LuSc3GaN5 (R3m)

This crystal was modelled from YSc3GaN5 (R3m; itself made from ScN by substitution) by replacing Y by Lu.

Our DFT code relaxed the cell in r2SCAN, with our DFT code's soft PAW datasets, plane waves to 500 eV, Gaussian smearing of 0.1 eV. That geometry also served for the hybrid HSE06 (our DFT code).

Computing times, on virtual CPUs of a shared AMD EPYC server
Method | k-points | One run
r2SCAN (our DFT code) | 12×12×12 | 1.7 min on 2 CPUs
r2SCAN-L (VASP) | 12×12×12 | not given
HSE06 (our DFT code) | 7×7×7 | 53 s on 6 CPUs
PBE0+SOC (our DFT code) | 7×7×7 | 2.7 min on 16 CPUs
One run is the wall time to compute the 10-atom cell from scratch, at fixed geometry with those k-points, plus any analysis of its bands, orbitals and charges, which differs between methods.

For the thermal conductivity, force constants were fitted to randomly displaced supercells, with k-meshes of their own, for the phonons' Boltzmann equation with three-phonon, four-phonon and isotope scattering. The crystal is perfect, ordered and at its 0 K volume, and conduction and scattering by electrons are left out. With r2SCAN or PBEsol, half of about 90 measured crystals came within a fifth and nine in ten within a factor of 2, not counting the softest and most anharmonic, for which no value is given. Heat that tunnels between modes is added, by Wigner's formula. A random alloy can conduct several times less than an ordered one, and tens of times less if its masses differ widely. A learned potential lacks long-range dipole forces, and is typically 10 to 25% from DFT.

The crystal is trigonal (R3m). Its primitive cell in JSON:
{"lattice_angstrom": [[-3.1932, 0.0, 0.0], [1.5966, -2.7654, 0.0], [1.5966, 0.9218, 12.8623]], "species": ["N", "N", "N", "N", "N", "Sc", "Sc", "Sc", "Ga", "Lu"], "fractional": [[0.6007, 0.3004, 0.9011], [0.7907, 0.8954, 0.6861], [0.0026, 0.5013, 0.5039], [0.203, 0.1015, 0.3045], [0.4019, 0.701, 0.1029], [0.0018, 0.0009, 0.0027], [0.6041, 0.802, 0.4061], [0.8028, 0.4014, 0.2042], [0.3971, 0.1985, 0.5956], [0.1952, 0.5976, 0.7929]]}

At 0 K, r2SCAN finds no imaginary vibration at the zone centre.

Method | Band gap (eV) | Formation energy (eV/atom) | Volume per atom (Å³) | Mean lattice thermal conductivity at 300 K (W/(m K))
r2SCAN | 0.67 | −1.731 | 11.36 | 6.39
HSE06 | 1.33 | n/a | n/a | n/a

In r2SCAN the gap is indirect; the valence edge is mainly N p; the conduction edge is mainly Sc d. PBE0 typically makes a semiconductor's gap 0.5 eV too wide. The hybrid PBE0+SOC in our DFT code disagrees on the band gap, giving 1.98 eV. LDA in the program VASP disagrees on the band gap, giving 0.18 eV.